AgSbPCl (Amm2)

The starting structure is that of SnS (Pnma), with S replaced by equal parts of P and Cl and Sn replaced by equal parts of Ag and Sb in one ordered arrangement.

How was it computed?
PBE+D3(BJ): plane-wave DFT (VASP), gave the structure

Computing times, on virtual CPUs of a shared server
Method | k-points | One run
PBE+D3(BJ) (VASP) | 10×9×3 | 4.1 min on 1 CPU
r2SCAN+rVV10 (VASP) | 10×9×3 | 12 min on 2 CPUs
One run is the wall time to compute the 8-atom cell from scratch, at fixed geometry with those k-points, plus any analysis of its bands, orbitals and charges, which differs between methods.

A machine-learned potential finds that this structure, once disturbed, distorts and gains at least 20 meV per atom. The density of states is a broadened average over interpolated bands, and can be 20% or more from the value at the Fermi level itself. The formation energy's elemental references include orthorhombic P. The k-mesh alone can make changes of about 3% in the density of states, so its trend here is hardly resolved.

Where are the atoms?
{"space_group": "Amm2 (No. 38)", "abc_angstrom": [3.978, 3.8, 22.532], "angles": [90, 90, 90], "sites": [["P", "2b", 0.5, 0, 0.9391], ["P", "2a", 0, 0, 0.3136], ["Cl", "2a", 0, 0, 0.0854], ["Cl", "2b", 0.5, 0, 0.695], ["Ag", "2a", 0, 0, 0.427], ["Ag", "2a", 0, 0, 0.2015], ["Sb", "2b", 0.5, 0, 0.5201], ["Sb", "2b", 0.5, 0, 0.8183]]}

What does the calculation predict?
Method | Formation energy (eV/atom) | Volume per atom (Å³) | Density of states at E_F (states/eV per atom)
PBE+D3(BJ) | −0.172 | 21.29 | 0.19

It has no band gap in PBE+D3(BJ).